Relaxed structures: CdHg2STe2

Films of CdHg2STe2 were cut with (010) or (100) faces. Each has the bulk's composition, and bare surfaces. Indices refer to the conventional cell of the ordered crystal (Cmc21). The in-plane lattice was held at the bulk's, and all atoms relaxed.

CdHg2STe2 (Cmc21), relaxed in PBEsol:
{"group": "Cmc2_1", "cell": {"a": 13.302, "b": 7.674, "c": 7.275}, "sites": [["Cd", "4a", 0, 0.1415, 0.4587], ["Hg", "8b", 0.1569, 0.319, 0.0004], ["S", "4a", 0, 0.1555, 0.1109], ["Te", "8b", 0.1611, 0.3304, 0.613]]}

CdHg2STe2 (Cmc21), relaxed in r2SCAN:
{"group": "Cmc2_1", "cell": {"a": 13.45, "b": 7.736, "c": 7.346}, "sites": [["Cd", "4a", 0, 0.3596, 0.958], ["Hg", "8b", 0.1575, 0.1801, 0.5008], ["S", "4a", 0, 0.3436, 0.6108], ["Te", "8b", 0.161, 0.1708, 0.1131]]}

The (010) surface of CdHg2STe2 (Cmc21), 7.7 Å film, relaxed in HSE06:
24
Lattice="13.4326 0 0 0 7.3331 0 0 0 18.5157" pbc="T T F"
Te 4.533 6.545 6.353
Te 8.9 6.545 6.353
S 0 6.484 6.57
Cd 0 4.156 7.282
Hg 4.64 4.046 7.387
Hg 8.793 4.046 7.387
Hg 2.166 7.086 7.734
Hg 11.266 7.086 7.734
Cd 6.716 0.144 7.904
Te 2.263 2.697 7.993
Te 11.17 2.697 7.993
S 6.716 2.8 8.191
S 6.716 6.466 10.326
Te 2.263 6.364 10.524
Te 11.17 6.364 10.524
Cd 6.716 3.81 10.613
Hg 2.166 3.419 10.783
Hg 11.266 3.419 10.783
Hg 4.64 0.379 11.129
Hg 8.793 0.379 11.129
Cd 0 0.489 11.235
S 0 2.817 11.947
Te 4.533 2.878 12.163
Te 8.9 2.878 12.163

The (010) surface of CdHg2STe2 (Cmc21), 7.7 Å film, relaxed in PBEsol:
24
Lattice="13.299 0 0 0 7.2741 0 0 0 18.5157" pbc="T T F"
Te 4.48 6.517 6.399
Te 8.819 6.517 6.399
S 0 6.465 6.587
Cd 0 4.159 7.322
Hg 4.602 4.027 7.428
Hg 8.697 4.027 7.428
Hg 2.134 6.99 7.823
Hg 11.165 6.99 7.823
Cd 6.649 0.132 7.942
Te 2.232 2.656 7.953
Te 11.067 2.656 7.953
S 6.649 2.758 8.195
S 6.649 6.395 10.322
Cd 6.649 3.769 10.575
Te 2.232 6.293 10.563
Te 11.067 6.293 10.563
Hg 2.134 3.353 10.694
Hg 11.165 3.353 10.694
Hg 4.602 0.39 11.089
Hg 8.697 0.39 11.089
Cd 0 0.522 11.195
S 0 2.828 11.929
Te 4.48 2.88 12.118
Te 8.819 2.88 12.118

The (010) surface of CdHg2STe2 (Cmc21), 7.7 Å film, relaxed in r2SCAN:
24
Lattice="13.4495 0 0 0 7.3464 0 0 0 18.5157" pbc="T T F"
Te 4.521 6.579 6.378
Te 8.929 6.579 6.378
S 0 6.526 6.605
Cd 0 4.194 7.307
Hg 4.664 4.078 7.414
Hg 8.786 4.078 7.414
Hg 2.166 7.04 7.836
Hg 11.283 7.04 7.836
Cd 6.725 0.144 7.908
Te 2.266 2.689 7.912
Te 11.183 2.689 7.912
S 6.725 2.791 8.201
S 6.725 6.464 10.316
Cd 6.725 3.818 10.609
Te 2.266 6.362 10.604
Te 11.183 6.362 10.604
Hg 2.166 3.367 10.68
Hg 11.283 3.367 10.68
Hg 4.664 0.405 11.103
Hg 8.786 0.405 11.103
Cd 0 0.521 11.209
S 0 2.853 11.912
Te 4.521 2.906 12.138
Te 8.929 2.906 12.138

The (100) surface of CdHg2STe2 (Cmc21), 13.3 Å film, relaxed in HSE06:
24
Lattice="7.3331 0.0005 0 -0.0005 7.7407 0 0 0 23.9178" pbc="T T F"
Te 6.503 2.449 6.208
Te 2.836 5.292 6.208
Hg 3.918 2.911 7.049
Hg 0.251 4.83 7.049
Cd 0.22 1.117 8.469
Cd 3.887 6.624 8.469
S 2.808 1.229 8.616
S 6.474 6.513 8.616
Te 6.446 2.553 10.714
Te 2.779 5.189 10.714
Hg 3.597 2.458 10.795
Hg 7.263 5.283 10.795
Hg 7.264 1.413 13.123
Hg 3.597 6.329 13.123
Te 2.779 1.318 13.204
Te 6.445 6.423 13.204
S 6.475 2.642 15.302
S 2.808 5.099 15.302
Cd 3.887 2.754 15.449
Cd 0.22 4.987 15.449
Hg 0.251 0.96 16.869
Hg 3.917 6.781 16.869
Te 2.836 1.422 17.71
Te 6.503 6.319 17.71

The (100) surface of CdHg2STe2 (Cmc21), 13.3 Å film, relaxed in PBEsol:
24
Lattice="7.2741 0.0003 0 -0.0007 7.6758 0 0 0 23.9178" pbc="T T F"
Te 6.454 2.432 6.269
Te 2.817 5.244 6.269
Hg 3.887 2.882 7.139
Hg 0.25 4.794 7.139
Cd 0.222 1.124 8.511
Cd 3.859 6.552 8.511
S 2.778 1.191 8.655
S 6.414 6.485 8.655
Te 6.395 2.531 10.725
Te 2.758 5.145 10.725
Hg 3.566 2.437 10.79
Hg 7.203 5.24 10.791
Hg 7.203 1.402 13.127
Hg 3.566 6.274 13.127
Te 2.758 1.307 13.193
Te 6.395 6.369 13.193
S 6.415 2.647 15.263
S 2.777 5.029 15.263
Cd 3.859 2.714 15.407
Cd 0.222 4.962 15.407
Hg 0.251 0.956 16.779
Hg 3.887 6.72 16.779
Te 2.817 1.406 17.649
Te 6.454 6.27 17.649

The (100) surface of CdHg2STe2 (Cmc21), 13.3 Å film, relaxed in r2SCAN:
24
Lattice="7.3464 0.0005 0 -0.0005 7.737 0 0 0 23.9178" pbc="T T F"
Te 6.517 2.438 6.206
Te 2.843 5.3 6.206
Hg 3.934 2.926 7.076
Hg 0.261 4.812 7.076
Cd 0.23 1.112 8.466
Cd 3.903 6.625 8.466
S 2.807 1.219 8.618
S 6.48 6.519 8.618
Te 6.452 2.549 10.697
Te 2.778 5.188 10.697
Hg 3.594 2.45 10.805
Hg 7.267 5.288 10.805
Hg 7.267 1.419 13.113
Hg 3.594 6.318 13.113
Te 2.779 1.32 13.22
Te 6.452 6.418 13.22
S 6.48 2.65 15.3
S 2.807 5.087 15.3
Cd 3.903 2.756 15.452
Cd 0.23 4.981 15.452
Hg 0.261 0.943 16.842
Hg 3.934 6.794 16.842
Te 2.844 1.431 17.712
Te 6.517 6.306 17.712
